Relaxed structures: AuCu2

In AuCu2, every Cu atom was replaced by Ni, Zn or Pt. Each began in the structure of AuCu2, and the atoms and the lattice relaxed within its symmetry.

AuCu2 (C2/m), relaxed in PBEsol (our DFT code):
{"group": "C2/m", "cell": {"a": 9.838, "b": 2.748, "c": 6.178, "beta": 107.26}, "sites": [["Au", "4i", 0.0215, 0.5, 0.2814], ["Cu", "4i", 0.1591, 0, 0.0455], ["Cu", "4i", 0.194, 0, 0.6299]]}

AuCu2 (C2/m), relaxed in r2SCAN (our DFT code):
{"group": "C2/m", "cell": {"a": 9.819, "b": 2.806, "c": 6.19, "beta": 107.72}, "sites": [["Au", "4i", 0.0183, 0.5, 0.2759], ["Cu", "4i", 0.1629, 0, 0.0526], ["Cu", "4i", 0.1921, 0, 0.6242]]}

AuCu2 (C2/m), relaxed in HSE06 (our DFT code):
{"group": "C2/m", "cell": {"a": 10.027, "b": 2.754, "c": 6.343, "beta": 107.08}, "sites": [["Au", "4i", 0.0248, 0.5, 0.2867], ["Cu", "4i", 0.1547, 0, 0.0395], ["Cu", "4i", 0.1943, 0, 0.6345]]}

AuCu2 (C2/m), relaxed in HSE12s (our DFT code):
{"group": "C2/m", "cell": {"a": 10.024, "b": 2.757, "c": 6.395, "beta": 107.07}, "sites": [["Au", "4i", 0.0256, 0.5, 0.2883], ["Cu", "4i", 0.153, 0, 0.0381], ["Cu", "4i", 0.194, 0, 0.6355]]}

AuNi2 (I4/mmm), spin-polarized, relaxed in PBEsol (our DFT code):
{"group": "I4/mmm", "cell": {"a": 2.724, "c": 10.233}, "sites": [["Au", "2b", 0, 0, 0.5], ["Ni", "4e", 0, 0, 0.1807]]}

AuZn2 (C2/m), relaxed in r2SCAN (our DFT code):
{"group": "C2/m", "cell": {"a": 9.866, "b": 2.926, "c": 6.578, "beta": 105.05}, "sites": [["Au", "4i", 0.0376, 0.5, 0.2951], ["Zn", "4i", 0.144, 0, 0.0263], ["Zn", "4i", 0.1826, 0, 0.6342]]}

AuZn2 (C2/m), relaxed in HSE06 (our DFT code):
{"group": "C2/m", "cell": {"a": 9.934, "b": 2.954, "c": 6.651, "beta": 105.28}, "sites": [["Au", "4i", 0.0372, 0.5, 0.2958], ["Zn", "4i", 0.1431, 0, 0.0282], ["Zn", "4i", 0.1814, 0, 0.6327]]}

AuZn2 (C2/m), relaxed in HSE12s (our DFT code):
{"group": "C2/m", "cell": {"a": 9.96, "b": 2.962, "c": 6.662, "beta": 105.36}, "sites": [["Au", "4i", 0.0368, 0.5, 0.2955], ["Zn", "4i", 0.1429, 0, 0.0287], ["Zn", "4i", 0.1809, 0, 0.6316]]}

AuZn2 (C2/m), relaxed in WC (SIESTA):
{"group": "C2/m", "cell": {"a": 9.892, "b": 2.877, "c": 6.558, "beta": 105.29}, "sites": [["Au", "4i", 0.0323, 0.5, 0.2937], ["Zn", "4i", 0.1457, 0, 0.029], ["Zn", "4i", 0.1887, 0, 0.6353]]}

AuPt2 (C2/m), relaxed in PBEsol (our DFT code):
{"group": "C2/m", "cell": {"a": 10.679, "b": 2.759, "c": 6.709, "beta": 107.06}, "sites": [["Au", "4i", 0.0282, 0.5, 0.3087], ["Pt", "4i", 0.1401, 0, 0.0217], ["Pt", "4i", 0.2028, 0, 0.6455]]}

AuPt2 (C2/m), relaxed in r2SCAN (our DFT code):
{"group": "C2/m", "cell": {"a": 10.806, "b": 2.77, "c": 6.754, "beta": 107.12}, "sites": [["Au", "4i", 0.0288, 0.5, 0.3101], ["Pt", "4i", 0.1398, 0, 0.0193], ["Pt", "4i", 0.2043, 0, 0.647]]}

AuPt2 (C2/m), relaxed in HSE06 (our DFT code):
{"group": "C2/m", "cell": {"a": 10.811, "b": 2.757, "c": 6.72, "beta": 106.47}, "sites": [["Au", "4i", 0.0296, 0.5, 0.3097], ["Pt", "4i", 0.1402, 0, 0.0181], ["Pt", "4i", 0.2039, 0, 0.6474]]}

AuPt2 (C2/m), relaxed in HSE12s (our DFT code):
{"group": "C2/m", "cell": {"a": 10.801, "b": 2.749, "c": 6.722, "beta": 106.29}, "sites": [["Au", "4i", 0.0302, 0.5, 0.3103], ["Pt", "4i", 0.1397, 0, 0.0172], ["Pt", "4i", 0.2038, 0, 0.6481]]}

AuPt2 (C2/m), held on the lattice of AuCu2, relaxed in PBEsol (our DFT code) (doubtful):
{"group": "C2/m", "cell": {"a": 9.839, "b": 2.748, "c": 6.177, "beta": 107.25}, "sites": [["Au", "4i", 0.0187, 0.5, 0.2875], ["Pt", "4i", 0.1492, 0, 0.0449], ["Pt", "4i", 0.1881, 0, 0.6234]]}

AuPt2 (C2/m), held on the lattice of AuCu2, relaxed in HSE06 (our DFT code):
{"group": "C2/m", "cell": {"a": 10.023, "b": 2.754, "c": 6.345, "beta": 107.11}, "sites": [["Au", "4i", 0.0253, 0.5, 0.3016], ["Pt", "4i", 0.1426, 0, 0.0293], ["Pt", "4i", 0.1965, 0, 0.6372]]}

AuPt2 (C2/m), held on the lattice of AuCu2, relaxed in HSE12s (our DFT code):
{"group": "C2/m", "cell": {"a": 10.019, "b": 2.759, "c": 6.394, "beta": 107.11}, "sites": [["Au", "4i", 0.0254, 0.5, 0.3024], ["Pt", "4i", 0.1422, 0, 0.0286], ["Pt", "4i", 0.197, 0, 0.638]]}
